Relaxed structures: AlSb

Films of AlSb with (100) faces were cut to different thicknesses. Each has the bulk's composition, and bare surfaces. The in-plane lattice was held at the bulk's, and all atoms relaxed.

The (100) surface of AlSb (I-4m2), 5.5 Å film, relaxed in PBE (GPAW):
4
Lattice="3.139 0 0 0 5.4659 0 0 0 15.7347" pbc="T T F"
Sb 1.177 2.733 6.12
Al 1.177 0 7.173
Al 2.747 2.733 8.562
Sb 2.747 0 9.615

The (100) surface of AlSb (I-4m2), 8.2 Å film, relaxed in PBE (GPAW):
6
Lattice="3.139 0 0 0 5.4659 0 0 0 18.4695" pbc="T T F"
Sb 1.587 2.733 6.39
Al 1.073 0 6.683
Sb 2.922 0 9.235
Al 1.961 2.733 9.235
Al 1.073 0 11.786
Sb 1.587 2.733 12.079

The (100) surface of AlSb (I-4m2), 10.9 Å film, relaxed in PBE (GPAW):
8
Lattice="3.139 0 0 0 5.4659 0 0 0 21.2042" pbc="T T F"
Sb 1.178 2.733 6.145
Al 1.177 0 7.077
Al 2.747 2.733 8.631
Sb 2.747 0 9.504
Sb 1.177 2.733 11.7
Al 1.177 0 12.573
Al 2.746 2.733 14.127
Sb 2.747 0 15.059

The (100) surface of AlSb (I-4m2), 13.7 Å film, relaxed in PBE (GPAW):
10
Lattice="3.139 0 0 0 5.4659 0 0 0 23.9389" pbc="T T F"
Sb 1.46 2.733 6.434
Al 1.248 0 7.032
Al 2.182 2.733 9.141
Sb 2.901 0 9.466
Al 1.068 0 11.969
Sb 1.399 2.733 11.969
Sb 2.901 0 14.473
Al 2.182 2.733 14.797
Al 1.248 0 16.907
Sb 1.46 2.733 17.505
